Relaxed structures: ScRh2Ni

In ScRh2Ni, one Ni atom in 8 was replaced by Cu or Pt. All runs used one cell of 32 atoms, in which the atoms and the lattice relaxed.

ScRh2Ni (P4/mmm), relaxed in PBEsol:
{"group": "P4/mmm", "cell": {"a": 3.87, "c": 3.678}, "sites": [["Ni", "1c", 0.5, 0.5, 0], ["Rh", "2e", 0, 0.5, 0.5], ["Sc", "1a", 0, 0, 0]]}

ScRh2Ni (P4/mmm), relaxed in HSE06:
{"group": "P4/mmm", "cell": {"a": 3.917, "c": 3.636}, "sites": [["Ni", "1c", 0.5, 0.5, 0], ["Rh", "2e", 0, 0.5, 0.5], ["Sc", "1a", 0, 0, 0]]}

ScRh2Ni (P4/mmm), relaxed in HISS:
{"group": "P4/mmm", "cell": {"a": 3.902, "c": 3.634}, "sites": [["Ni", "1c", 0.5, 0.5, 0], ["Rh", "2e", 0, 0.5, 0.5], ["Sc", "1a", 0, 0, 0]]}

Cu substituting for Ni in ScRh2Ni (P4/mmm), 1 in 8, relaxed in r2SCAN:
{"group": "I4/mmm", "cell": {"a": 7.844, "c": 14.627}, "sites": [["Cu", "2b", 0, 0, 0.5], ["Ni", "2a", 0, 0, 0], ["Ni", "4c", 0, 0.5, 0], ["Ni", "4d", 0, 0.5, 0.25], ["Ni", "4e", 0, 0, 0.2507], ["Rh", "16n", 0, 0.2496, 0.1253], ["Rh", "16n", 0, 0.2507, 0.3744], ["Sc", "8f", 0.25, 0.25, 0.25], ["Sc", "8h", 0.2483, 0.2483, 0]]}

Cu substituting for Ni in ScRh2Ni (P4/mmm), 1 in 8, relaxed in PBEsol:
{"group": "I4/mmm", "cell": {"a": 7.755, "c": 14.693}, "sites": [["Cu", "2b", 0, 0, 0.5], ["Ni", "2a", 0, 0, 0], ["Ni", "4c", 0, 0.5, 0], ["Ni", "4d", 0, 0.5, 0.25], ["Ni", "4e", 0, 0, 0.2506], ["Rh", "16n", 0, 0.2496, 0.1253], ["Rh", "16n", 0, 0.2506, 0.3744], ["Sc", "8f", 0.25, 0.25, 0.25], ["Sc", "8h", 0.2483, 0.2483, 0]]}

Cu substituting for Ni in ScRh2Ni (P4/mmm), 1 in 8, relaxed in HSE06:
{"group": "I4/mmm", "cell": {"a": 7.866, "c": 14.491}, "sites": [["Cu", "2b", 0, 0, 0.5], ["Ni", "2a", 0, 0, 0], ["Ni", "4c", 0, 0.5, 0], ["Ni", "4d", 0, 0.5, 0.25], ["Ni", "4e", 0, 0, 0.2507], ["Rh", "16n", 0, 0.2494, 0.1256], ["Rh", "16n", 0, 0.251, 0.3744], ["Sc", "8f", 0.25, 0.25, 0.25], ["Sc", "8h", 0.2478, 0.2478, 0]]}

Cu substituting for Ni in ScRh2Ni (P4/mmm), 1 in 8, relaxed in HISS:
{"group": "I4/mmm", "cell": {"a": 7.835, "c": 14.492}, "sites": [["Cu", "2a", 0, 0, 0], ["Ni", "2b", 0, 0, 0.5], ["Ni", "4c", 0, 0.5, 0], ["Ni", "4d", 0, 0.5, 0.25], ["Ni", "4e", 0, 0, 0.2495], ["Rh", "16n", 0, 0.2494, 0.3742], ["Rh", "16n", 0, 0.2511, 0.1254], ["Sc", "8f", 0.25, 0.25, 0.25], ["Sc", "8h", 0.2475, 0.2475, 0.5]]}

Pt substituting for Ni in ScRh2Ni (P4/mmm), 1 in 8, relaxed in r2SCAN:
{"group": "I4/mmm", "cell": {"a": 7.829, "c": 14.793}, "sites": [["Ni", "2a", 0, 0, 0], ["Ni", "4c", 0, 0.5, 0], ["Ni", "4d", 0, 0.5, 0.25], ["Ni", "4e", 0, 0, 0.2494], ["Pt", "2b", 0, 0, 0.5], ["Rh", "16n", 0, 0.2494, 0.1252], ["Rh", "16n", 0, 0.2542, 0.3728], ["Sc", "8f", 0.25, 0.25, 0.25], ["Sc", "8h", 0.2486, 0.2486, 0]]}

Pt substituting for Ni in ScRh2Ni (P4/mmm), 1 in 8, relaxed in PBEsol:
{"group": "I4/mmm", "cell": {"a": 7.753, "c": 14.81}, "sites": [["Ni", "2a", 0, 0, 0], ["Ni", "4c", 0, 0.5, 0], ["Ni", "4d", 0, 0.5, 0.25], ["Ni", "4e", 0, 0, 0.2497], ["Pt", "2b", 0, 0, 0.5], ["Rh", "16n", 0, 0.2494, 0.1254], ["Rh", "16n", 0, 0.2541, 0.3732], ["Sc", "8f", 0.25, 0.25, 0.25], ["Sc", "8h", 0.2481, 0.2481, 0]]}

Pt substituting for Ni in ScRh2Ni (P4/mmm), 1 in 8, relaxed in HSE06:
{"group": "I4/mmm", "cell": {"a": 7.836, "c": 14.686}, "sites": [["Ni", "2b", 0, 0, 0.5], ["Ni", "4c", 0, 0.5, 0], ["Ni", "4d", 0, 0.5, 0.25], ["Ni", "4e", 0, 0, 0.2506], ["Pt", "2a", 0, 0, 0], ["Rh", "16n", 0, 0.2496, 0.3748], ["Rh", "16n", 0, 0.2538, 0.127], ["Sc", "8f", 0.25, 0.25, 0.25], ["Sc", "8h", 0.2486, 0.2486, 0.5]]}

Pt substituting for Ni in ScRh2Ni (P4/mmm), 1 in 8, relaxed in HISS:
{"group": "I4/mmm", "cell": {"a": 7.807, "c": 14.674}, "sites": [["Ni", "2a", 0, 0, 0], ["Ni", "4c", 0, 0.5, 0], ["Ni", "4d", 0, 0.5, 0.25], ["Ni", "4e", 0, 0, 0.2497], ["Pt", "2b", 0, 0, 0.5], ["Rh", "16n", 0, 0.2495, 0.1252], ["Rh", "16n", 0, 0.2538, 0.3731], ["Sc", "8f", 0.25, 0.25, 0.25], ["Sc", "8h", 0.2483, 0.2483, 0]]}
